Relaxed structures: Ag2GeS3

In Ag2GeS3, a fraction x of the Ge atoms was replaced by Ti. Every composition used one cell of 12 atoms with 2 of these sites, and the atoms and the lattice relaxed.

Ag2GeS3 (Cc), relaxed in optPBE-vdW (VASP):
{"group": "Cc", "cell": {"a": 6.82, "b": 12.501, "c": 6.765, "beta": 105.57}, "sites": [["Ag", "4a", 0.0007, 0.0962, 0.001], ["Ag", "4a", 0.48, 0.2398, 0.9866], ["Ge", "4a", 0.0294, 0.4192, 0.0218], ["S", "4a", 0.3657, 0.4178, 0.1037], ["S", "4a", 0.3775, 0.2256, 0.5987], ["S", "4a", 0.3978, 0.0669, 0.1588]]}

Ag2GeS3 (Cc), relaxed in r2SCAN+SOC (our DFT code):
{"group": "Cc", "cell": {"a": 6.74, "b": 12.366, "c": 6.637, "beta": 105.46}, "sites": [["Ag", "4a", 0.0034, 0.0969, 0.002], ["Ag", "4a", 0.4819, 0.2408, 0.9896], ["Ge", "4a", 0.0281, 0.4195, 0.0209], ["S", "4a", 0.3626, 0.4186, 0.102], ["S", "4a", 0.3777, 0.2249, 0.5982], ["S", "4a", 0.3974, 0.0666, 0.158]]}

Ag2GeS3 (Cc), relaxed in r2SCAN0 (our DFT code):
{"group": "Cc", "cell": {"a": 6.74, "b": 12.44, "c": 6.575, "beta": 104.68}, "sites": [["Ag", "4a", 0.0005, 0.099, 0.0002], ["Ag", "4a", 0.4867, 0.242, 0.9943], ["Ge", "4a", 0.0277, 0.4208, 0.0198], ["S", "4a", 0.3579, 0.4201, 0.097], ["S", "4a", 0.3804, 0.2218, 0.5993], ["S", "4a", 0.398, 0.0649, 0.1599]]}

Ag4TiGeS6 (P1), relaxed in PBEsol (our DFT code):
12
Lattice="-1.0118 3.1203 -5.9656 -0.9861 3.2245 6.0169 6.7913 -0.0241 0.0144" pbc="T T T"
Ag 5.743 3.07 -4.898
Ag 2.39 3.164 -2.759
S 4.756 3.892 -2.779
S 5.784 0.794 -1.058
Ge 5.69 2.992 -1.002
S 1.03 3.865 -0.824
Ti 2.373 3.06 0.943
S 4.625 3.79 0.861
S 2.304 0.855 1.117
S 1.593 3.915 2.82
Ag -0.779 3.304 2.889
Ag 2.404 3.275 5.086

Ag4TiGeS6 (P1), relaxed in r2SCAN (our DFT code):
12
Lattice="-0.9697 3.1612 -6.0919 -0.9861 3.2735 6.1547 6.8101 0.0268 -0.0096" pbc="T T T"
Ag 5.798 3.163 -4.964
Ag 2.421 3.233 -2.866
S 4.829 3.988 -2.795
S 5.819 0.896 -1.063
Ge 5.743 3.081 -1.025
S 1.061 3.9 -0.836
S 4.66 3.88 0.824
Ti 2.406 3.124 0.963
S 2.333 0.917 1.085
S 1.613 3.986 2.833
Ag -0.803 3.369 2.991
Ag 2.408 3.322 5.142

Ag4TiGeS6 (P1), relaxed in optPBE-vdW (VASP):
12
Lattice="-0.974 3.1934 -6.1554 -0.9971 3.31 6.2216 6.8944 0.0365 -0.0134" pbc="T T T"
Ag 5.837 3.183 -5.037
Ag 2.46 3.306 -2.887
S 4.898 4.041 -2.837
S 5.897 0.889 -1.105
Ge 5.819 3.107 -1.043
S 1.079 3.951 -0.83
S 4.711 3.9 0.839
Ti 2.437 3.158 0.972
S 2.326 0.935 1.109
S 1.672 4.052 2.86
Ag -0.754 3.401 3.016
Ag 2.432 3.395 5.224

Ag4TiGeS6 (P1), relaxed in r2SCAN+SOC (our DFT code):
12
Lattice="-0.9707 3.1631 -6.0895 -0.9876 3.2718 6.1505 6.8107 0.0244 -0.0099" pbc="T T T"
Ag 5.798 3.162 -4.965
Ag 2.421 3.234 -2.866
S 4.829 3.986 -2.795
S 5.818 0.893 -1.063
Ge 5.742 3.079 -1.026
S 1.061 3.899 -0.838
S 4.66 3.878 0.824
Ti 2.406 3.123 0.961
S 2.332 0.916 1.084
S 1.611 3.985 2.831
Ag -0.803 3.366 2.991
Ag 2.405 3.32 5.138

Ag4TiGeS6 (P1), relaxed in r2SCAN0 (our DFT code):
12
Lattice="-0.9554 3.1834 -6.1272 -0.9696 3.2733 6.1779 6.7764 0.049 -0.0086" pbc="T T T"
Ag 5.769 3.207 -4.979
Ag 2.414 3.276 -2.899
S 4.833 4.009 -2.78
S 5.804 0.946 -1.052
Ge 5.728 3.111 -1.02
S 1.058 3.914 -0.83
S 4.645 3.9 0.808
Ti 2.401 3.14 0.958
S 2.335 0.959 1.069
S 1.622 4.006 2.803
Ag -0.802 3.341 3.019
Ag 2.413 3.337 5.129

Ag2TiS3 (Cc), relaxed in PBEsol (our DFT code):
{"group": "Cc", "cell": {"a": 6.663, "b": 11.97, "c": 6.85, "beta": 107.97}, "sites": [["Ag", "4a", 0.0042, 0.2615, 0.4912], ["Ag", "4a", 0.485, 0.4147, 0.4949], ["S", "4a", 0.366, 0.4104, 0.1132], ["S", "4a", 0.3867, 0.0739, 0.1496], ["S", "4a", 0.3935, 0.2317, 0.6126], ["Ti", "4a", 0.0157, 0.4223, 0.0092]]}

Ag2TiS3 (Cc), relaxed in r2SCAN0 (our DFT code):
{"group": "Cc", "cell": {"a": 6.77, "b": 12.283, "c": 6.888, "beta": 106.96}, "sites": [["Ag", "4a", 0.0024, 0.2544, 0.5093], ["Ag", "4a", 0.0042, 0.0892, 0.999], ["S", "4a", 0.1033, 0.4291, 0.3482], ["S", "4a", 0.1094, 0.2729, 0.8929], ["S", "4a", 0.1451, 0.0845, 0.3881], ["Ti", "4a", 0.4845, 0.0789, 0.4919]]}
